Trigonal HfAlNbN3 from first principles

This crystal was built from HfTiNbN3 (P3m1; itself made from TiN by substitution) by replacing Ti by Al, then rearranging the Al and Hf atoms into a pattern of space group P-3m1.

Structure relaxed by r2SCAN in our DFT code. Also run on that structure: the hybrid HSE06 (our DFT code). Relaxed separately: the machine-learned potential PET-OMAD-S.

Computing times, on virtual CPUs of a shared Intel Xeon server
Method | k-points | One run
r2SCAN (our DFT code) | 12×12×2 | 1.7 min on 1 CPU
r2SCAN (VASP) | 12×12×2 | not given
TASK (VASP) | 12×12×2 | not given
LAK (VASP) | 12×12×2 | not given
HSE06 (our DFT code) | 11×11×2 | 5.6 min on 6 CPUs
HSE12s (our DFT code) | 11×11×2 | 5.7 min on 6 CPUs
PET-OMAD-S | n/a | under 1 s on 1 CPU
PBEsol+DMFT (w2dynamics) | 14×14×2 | not given
One run is the wall time to compute the 12-atom cell from scratch, at fixed geometry with those k-points, plus any analysis of its bands, orbitals and charges, which differs between methods. DMFT's k-points and times are for primitive cells, which can have fewer atoms, and one run covers its bands and all the iterations of its loop.

A machine-learned potential finds that this structure, once disturbed, distorts and gains at least 6 meV per atom. HSE06 tends to make a metal's bands too wide and its moments too large, so a GGA is often nearer to measurement. The density of states is a broadened average over interpolated bands, and can be 20% or more from the value at the Fermi level itself.

data_HfAlNbN3
_symmetry_space_group_name_H-M 'P-3m1'
_symmetry_Int_Tables_number 164
_cell_length_a 3.037
_cell_length_b 3.037
_cell_length_c 15.508
_cell_angle_alpha 90
_cell_angle_beta 90
_cell_angle_gamma 120
loop_
_atom_site_label
_atom_site_fract_x
_atom_site_fract_y
_atom_site_fract_z
N1 0 0 0.2401
N2 0.6667 0.3333 0.0966
N3 0.3333 0.6667 0.4116
Al1 0.3333 0.6667 0.1624
Hf1 0.6667 0.3333 0.3302
Nb1 0 0 0
Nb2 0 0 0.5

Formation energy (eV/atom): r2SCAN gives −1.372, PET-OMAD-S gives −1.404
Volume per atom (Å³): r2SCAN gives 10.33, PET-OMAD-S gives 10.15
Bulk modulus (GPa): PET-OMAD-S gives 263
Density of states within 0.4 eV of E_F (states/eV per atom): r2SCAN gives 0.25, HSE06 gives 0.21

It has no band gap in r2SCAN, and the states at the Fermi level are mainly Nb d and Hf d. It has none in HSE06 or HSE12s either. Dynamical mean-field theory (PBEsol+DMFT in w2dynamics; U = 3.1 eV and J = 0.48 eV on Nb d; a static U of 6 eV on N p) describes the paramagnet at 600 K. Such results depend on U and J, and some true Mott insulators stay metals. The paramagnet is a Fermi liquid. It has a mass enhancement of 1.1 and no large unscreened d moment.

At 0 K, PET-OMAD-S finds it unstable, with imaginary vibration in a supercell of 48 atoms (down to 229i cm⁻¹). In r2SCAN another ordering, of space group P-3m1, lies 27 meV/atom lower.